Relaxed structures: PbSnO2

Sheets with different numbers of (001) layers were taken from layered PbSnO2, stacked as in the bulk. Each sheet stands free in vacuum, and its atoms and in-plane lattice relaxed.

A sheet of PbSnO2 (I-4m2), 1 layer, relaxed in rVV10:
16
Lattice="7.8728 0 0 0 7.8728 0 0 0 15.4608" pbc="T T F"
Pb 2.999 1.017 6.478
Pb 6.908 1.017 6.478
Sn 3.001 4.954 6.569
Sn 6.906 4.954 6.569
O 1.017 1.017 7.73
O 3.047 3.047 7.73
O 6.861 3.047 7.73
O 1.017 4.954 7.67
O 4.954 4.954 7.73
O 3.047 6.861 7.73
O 6.861 6.861 7.73
O 4.954 1.017 7.791
Sn 4.954 3.001 8.892
Sn 4.954 6.906 8.892
Pb 1.017 2.999 8.983
Pb 1.017 6.908 8.983

A sheet of PbSnO2 (I-4m2), 2 layers, relaxed in rVV10:
32
Lattice="7.9067 0 0 0 7.9067 0 0 0 20.4675" pbc="T T F"
Pb 3.03 1.022 6.458
Pb 6.92 1.022 6.458
Sn 3.009 4.975 6.545
Sn 6.941 4.975 6.545
O 1.022 4.975 7.622
O 1.022 1.022 7.663
O 3.074 3.056 7.7
O 6.876 3.056 7.7
O 4.975 4.975 7.703
O 3.074 6.894 7.7
O 6.876 6.894 7.7
O 4.975 1.022 7.808
Pb 1.022 2.987 8.938
Sn 4.975 3.016 8.851
Sn 4.975 6.934 8.851
Pb 1.022 6.963 8.938
Pb 3.01 4.975 11.529
Pb 6.94 4.975 11.529
Sn 2.981 1.022 11.616
Sn 6.969 1.022 11.616
O 4.975 1.022 12.66
O 1.022 1.022 12.764
O 2.941 2.922 12.767
O 7.009 2.922 12.767
O 1.022 4.975 12.845
O 4.975 4.975 12.805
O 2.941 7.027 12.767
O 7.009 7.027 12.767
Sn 1.022 2.987 13.922
Sn 1.022 6.963 13.922
Pb 4.975 2.967 14.009
Pb 4.975 6.983 14.009
